Relaxed structures: CuSnO2

In CuSnO2, every Cu atom was replaced by Zn or Cd. Each began in the structure of CuSnO2, and the atoms and the lattice relaxed within its symmetry.

CuSnO2 (P4/nmm), unstable to distortion according to a learned potential, relaxed in rVV10 (VASP):
{"group": "P4/nmm", "origin": 2, "cell": {"a": 3.869, "c": 8.147}, "sites": [["Cu", "2c", 0.25, 0.25, 0.3548], ["O", "4f", 0.25, 0.75, 0.3039], ["Sn", "2c", 0.25, 0.25, 0.8398]]}

ZnSnO2 (P4/nmm), unstable to distortion according to a learned potential, relaxed in rVV10 (VASP) (doubtful):
{"group": "P4/nmm", "origin": 2, "cell": {"a": 3.925, "c": 8.148}, "sites": [["O", "4f", 0.25, 0.75, 0.3035], ["Sn", "2c", 0.25, 0.25, 0.838], ["Zn", "2c", 0.25, 0.25, 0.3728]]}

CdSnO2 (P4/nmm), unstable to distortion according to a learned potential, relaxed in rVV10 (VASP) (doubtful):
{"group": "P4/nmm", "origin": 2, "cell": {"a": 4.105, "c": 8.125}, "sites": [["Cd", "2c", 0.25, 0.25, 0.4017], ["O", "4f", 0.25, 0.75, 0.2903], ["Sn", "2c", 0.25, 0.25, 0.8426]]}
